Trigonal Ni4Cu3Sn7 from first principles

Ni4Cu3Sn7 was modelled from Ni4Cu3In7 (P3m1; itself made from In by substitution) by replacing In by Sn.

Structure relaxed by PBEsol in the program VASP. Relaxed separately: the machine-learned potential MACE-MPA-0.

Computing times, on virtual CPUs of a shared server
Method | k-points | One run
PBEsol (VASP) | 10×10×1 | 4.2 min on 16 CPUs
MACE-MPA-0 | n/a | under 1 s on 1 CPU
One run is the wall time to compute the 14-atom cell from scratch, at fixed geometry with those k-points, plus any analysis of its bands, orbitals and charges, which differs between methods.

A machine-learned potential finds that this structure, once disturbed, distorts and gains at least 174 meV per atom. The density of states is a broadened average over interpolated bands, and can be 20% or more from the value at the Fermi level itself. The spins were started parallel, and another order may lie lower.

Property | PBEsol | MACE-MPA-0
Formation energy (eV/atom) | 0.196 | 0.218
Spin moment per atom (μB) | 0.02 | n/a
Volume per atom (Å³) | 19.44 | 20.50
Density of states within 0.4 eV of E_F (states/eV per atom) | 0.75 | n/a

It has no band gap in PBEsol.

At 0 K, MACE-MPA-0 finds almost no stiffness against one strain. In PBEsol it is unstable against its elements.

The crystal is trigonal, P3m1 (No. 156), with a = 3.566 Å, c = 24.716 Å. Its sites are Ni 1b (1/3, 2/3, 0.0164), 1c (2/3, 1/3, 0.1871), 1b (1/3, 2/3, 0.9211), 1c (2/3, 1/3, 0.9678); Cu 1b (1/3, 2/3, 0.1362), 1b (1/3, 2/3, 0.8212), 1c (2/3, 1/3, 0.8714); Sn 1c (2/3, 1/3, 0.0739), 1b (1/3, 2/3, 0.2472), 1c (2/3, 1/3, 0.3468), 1b (1/3, 2/3, 0.4514), 1c (2/3, 1/3, 0.5510), 1b (1/3, 2/3, 0.6537), 1c (2/3, 1/3, 0.7549).